Sn2CAs4 (Aea2)

This crystal was modelled from Si2CN4 (Aea2) by replacing Si by Sn, then replacing N by As.

We optimised the atoms and lattice with plane-wave r2SCAN in our DFT code, keeping the symmetry. For comparison we relaxed it with PBEsol (our DFT code) and the machine-learned potential PET-OMat-S.

Computing times, on virtual CPUs of a shared AMD EPYC server
Method | k-points | One run
r2SCAN (our DFT code) | 4×5×5 | 2.6 min on 1 CPU
r2SCAN (VASP) | 4×5×5 | not given
PBEsol (our DFT code) | 4×5×5 | 1.7 min on 1 CPU
LAK (VASP) | 4×5×5 | not given
HSE06 (our DFT code) | 4×5×5 | 2 min on 8 CPUs
PET-OMat-S | n/a | under 1 s on 1 CPU
One run is the wall time to compute the 14-atom cell from scratch, at fixed geometry with those k-points, plus any analysis of its bands, orbitals and charges, which differs between methods.

An atom moved by 1.1 Å as the cell relaxed, so its bonds may not be those that it was built with. The formation energy's elemental references include diamond-cubic C. The density of states is a broadened average over interpolated bands, and can be 20% or more from the value at the Fermi level itself.

Property | r2SCAN | PBEsol | PET-OMat-S
Formation energy (eV/atom) | 0.423 | 0.490 | 0.445
Volume per atom (Å³) | 28.78 | 26.91 | 28.60
Bulk modulus (GPa) | n/a | 22 | 20
Density of states within 0.4 eV of E_F (states/eV per atom) | 0.17 | 0.26 | n/a

It has no band gap in r2SCAN. Local-orbital vdW-DF2 in the program SIESTA disagrees on the volume per atom, giving 32.63 Å³. VdW-DF2 in the program VASP disagrees on the volume per atom, giving 32.63 Å³.

At 0 K, PBEsol finds no imaginary vibration at the zone centre. In r2SCAN it is unstable against its elements.

The crystal is orthorhombic (Aea2). Its primitive cell in extended XYZ format, in Å:
14
Lattice="0 0 -7.1011 3.3698 8.4189 0 3.3698 -8.4189 0" pbc="T T T"
C 0.804 0 0
C 4.174 0 -3.551
As 1.076 1.499 -6.238
As 1.076 -1.499 -0.863
As 4.446 1.499 -4.413
As 4.446 -1.499 -2.688
As 3.787 2.81 -0.431
As 3.787 -2.81 -6.67
As 3.787 -5.609 -3.119
As 3.787 5.609 -3.982
Sn 3.044 -5.154 -0.604
Sn 3.044 5.154 -6.497
Sn 3.044 3.265 -2.947
Sn 3.044 -3.265 -4.154